Relaxed structures: Ag2InGaS4

Shear strain was applied to Ag2InGaS4 between [001] and [100]. The strain is the decrease of the right angle between them, in hundredths of a radian. Only the atoms relaxed in the strained cells.

Ag2InGaS4 (I-4), +1.8% shear strain between [001] and [100], relaxed in PBE (VASP):
8
Lattice="5.5606 2.9726 -2.9228 5.508 -2.873 2.9228 -5.5606 -2.9726 -2.9228" pbc="T T T"
Ag 2.768 0.004 -2.947
S -1.467 -1.389 -1.575
S 6.983 1.394 -1.542
S 1.435 -4.237 -1.367
S 4.065 -1.515 -1.31
Ga 2.74 -2.895 0.005
In 5.534 0.044 -0.002
Ag 5.508 -2.849 2.893

Ag2InGaS4 (I-4), +3.6% shear strain between [001] and [100], relaxed in PBE (VASP):
8
Lattice="5.5869 3.0225 -2.9228 5.4817 -2.8232 2.9228 -5.5869 -3.0225 -2.9228" pbc="T T T"
Ag 2.77 0.009 -2.971
S -1.479 -1.404 -1.557
S 6.977 1.46 -1.536
S 1.415 -4.223 -1.36
S 4.051 -1.48 -1.291
Ga 2.713 -2.866 0.01
In 5.535 0.087 -0.004
Ag 5.479 -2.775 2.863

Ag2InGaS4 (I-4), +5.4% shear strain between [001] and [100], relaxed in PBE (VASP):
8
Lattice="5.6132 3.0723 -2.9228 5.4554 -2.7734 2.9228 -5.6132 -3.0723 -2.9228" pbc="T T T"
Ag 2.774 0.011 -2.995
S -1.492 -1.419 -1.538
S 6.97 1.526 -1.53
S 1.394 -4.21 -1.354
S 4.037 -1.446 -1.271
Ga 2.686 -2.838 0.015
In 5.536 0.131 -0.005
Ag 5.45 -2.7 2.833
